Relaxed structures: RuCoNi2

A uniaxial stress strained RuCoNi2 along [001]. Positive strain is tensile. Indices refer to the conventional cell of the ordered crystal (Imm2). On the hexagonal axes of the simpler crystal in which Co and Ru aren't told apart, [001] is of the type <10-10>. The atoms and the rest of the lattice relaxed, so that the only stress is the imposed one.

RuCoNi2 (Imm2), -1.5% uniaxial strain along [001], spin-polarized, relaxed in PBEsol (VASP):
{"group": "Imm2", "cell": {"a": 2.532, "b": 8.187, "c": 4.315}, "sites": [["Co", "2b", 0, 0.5, 0.6663], ["Ni", "4d", 0, 0.2477, 0.3314], ["Ru", "2a", 0, 0, 0.6709]]}

RuCoNi2 (Imm2), -0.75% uniaxial strain along [001], spin-polarized, relaxed in PBEsol (VASP):
{"group": "Imm2", "cell": {"a": 2.524, "b": 8.18, "c": 4.348}, "sites": [["Co", "2b", 0, 0.5, 0.6653], ["Ni", "4d", 0, 0.2476, 0.3323], ["Ru", "2a", 0, 0, 0.6701]]}

RuCoNi2 (Imm2), +0.75% uniaxial strain along [001], spin-polarized, relaxed in PBEsol (VASP):
{"group": "Imm2", "cell": {"a": 2.509, "b": 8.16, "c": 4.413}, "sites": [["Co", "2b", 0, 0.5, 0.6635], ["Ni", "4d", 0, 0.2475, 0.3339], ["Ru", "2a", 0, 0, 0.6687]]}

RuCoNi2 (Imm2), +1.5% uniaxial strain along [001], spin-polarized, relaxed in PBEsol (VASP):
{"group": "Imm2", "cell": {"a": 2.503, "b": 8.149, "c": 4.446}, "sites": [["Co", "2b", 0, 0.5, 0.6626], ["Ni", "4d", 0, 0.2474, 0.3347], ["Ru", "2a", 0, 0, 0.6681]]}

RuCoNi2 (Imm2), +1.5% uniaxial strain along [001], other dimensions held, spin-polarized, relaxed in PBEsol (VASP):
{"group": "Imm2", "cell": {"a": 2.516, "b": 8.171, "c": 4.446}, "sites": [["Co", "2b", 0, 0.5, 0.6631], ["Ni", "4d", 0, 0.2475, 0.3342], ["Ru", "2a", 0, 0, 0.6684]]}
